Relaxed structures: DyCuAl

Films of DyCuAl with (10-10) faces were cut to different thicknesses. Each has the bulk's composition, and bare surfaces. The in-plane lattice was held at the bulk's, and all atoms relaxed.

DyCuAl (P-62m), spin-polarized, relaxed in PBEsol:
{"group": "P-62m", "cell": {"a": 6.97, "c": 3.95}, "sites": [["Al", "3g", 0, 0.7641, 0.5], ["Cu", "1a", 0, 0, 0], ["Cu", "2d", "1/3", "2/3", 0.5], ["Dy", "3f", 0, 0.4182, 0]]}

DyCuAl (P-62m), spin-polarized, relaxed in r2SCAN:
{"group": "P-62m", "cell": {"a": 7.003, "c": 4.015}, "sites": [["Al", "3g", 0, 0.767, 0.5], ["Cu", "1a", 0, 0, 0], ["Cu", "2d", "1/3", "2/3", 0.5], ["Dy", "3f", 0, 0.4169, 0]]}

The (10-10) surface of DyCuAl (P-62m), 6.0 Å film, spin-polarized, relaxed in PBEsol (doubtful):
9
Lattice="6.9678 0 0 0 3.9531 0 0 0 18.0495" pbc="T T F"
Dy 4.904 0 6.594
Cu 0.081 1.977 7.152
Al 2.607 1.977 7.64
Dy 0.588 0 9.025
Cu 3.516 0 9.025
Al 5.098 1.977 9.025
Al 2.607 1.977 10.41
Cu 0.081 1.977 10.898
Dy 4.904 0 11.456
